Trigonal Ge2TiNbO6 from first principles

Ge2TiNbO6 was built from Sn2BiNbO6 (R3; itself made from SnHfO3 by substitution) by replacing Sn by Ge, then replacing Bi by Ti.

Structure relaxed by r2SCAN+rVV10 in our DFT code. Also run on that structure: the hybrid HSE06 (our DFT code). Relaxed separately: rVV10 (our DFT code) and vdW-DF2 (VASP).

Computing times, on virtual CPUs of a shared Intel Xeon server
Method | k-points | One run
r2SCAN+rVV10 (our DFT code) | 7×7×7 | 3.5 min on 1 CPU
rVV10 (our DFT code) | 7×7×7 | 3.2 min on 1 CPU
vdW-DF2 (VASP) | 7×7×7 | not given
r2SCAN (our DFT code) | 7×7×7 | 2.3 min on 1 CPU
HSE06 (our DFT code) | 7×7×7 | 3.3 min on 6 CPUs
PBEsol+DMFT (w2dynamics) | 8×8×8 | not given
One run is the wall time to compute the 10-atom cell from scratch, at fixed geometry with those k-points, plus any analysis of its bands, orbitals and charges, which differs between methods. DMFT's k-points and times are for primitive cells, which can have fewer atoms, and one run covers its bands and all the iterations of its loop.

A machine-learned potential finds that this structure, once disturbed, distorts and gains at least 6 meV per atom. HSE06 tends to make a metal's bands too wide and its moments too large, so a GGA is often nearer to measurement. vdW-DF2 is the second nonlocal van der Waals functional, made for molecules. The density of states is a broadened average over interpolated bands, and can be 20% or more from the value at the Fermi level itself. A review of the runs doubts the band gap and density of states from HSE06 (our DFT code), as a missing or small moment may come from starting with too little spin, or none.

data_Ge2TiNbO6
_symmetry_space_group_name_H-M 'R3'
_symmetry_Int_Tables_number 146
_cell_length_a 5.007
_cell_length_b 5.007
_cell_length_c 19.461
_cell_angle_alpha 90
_cell_angle_beta 90
_cell_angle_gamma 120
loop_
_atom_site_label
_atom_site_fract_x
_atom_site_fract_y
_atom_site_fract_z
O1 0.0005 0.3374 0.2768
O2 0.3328 0.3307 0.0565
Nb1 0 0 0.3328
Ge1 0 0 0.8914
Ge2 0 0 0.1085
Ti1 0 0 0.6673

Method | Formation energy (eV/atom) | Volume per atom (Å³) | Density of states at E_F (states/eV per atom) | Highest phonon at Γ (cm⁻¹)
r2SCAN+rVV10 | −2.282 | 14.08 | 0.47 | 687
HSE06 | n/a | n/a | 0.36 | n/a
rVV10 | −2.268 | 14.50 | 0.51 | 631
vdW-DF2 | −2.441 | 15.75 | 0.60 | n/a

It has no band gap in r2SCAN+rVV10, and the states at the Fermi level are mainly Ti d and Nb d. It has none in HSE06 either. Dynamical mean-field theory (PBEsol+DMFT in w2dynamics; U = 3.1 eV and J = 0.48 eV on Nb d; U = 4.6 eV and J = 0.57 eV on Ti d; a static U of 8 eV on O p) describes the paramagnet at 600 K. Such results depend on U and J, and some true Mott insulators stay metals. The paramagnet is a Fermi liquid. It has a mass enhancement of 1.3 and no large unscreened d moment.

At 0 K, r2SCAN+rVV10 finds no imaginary vibration at the zone centre.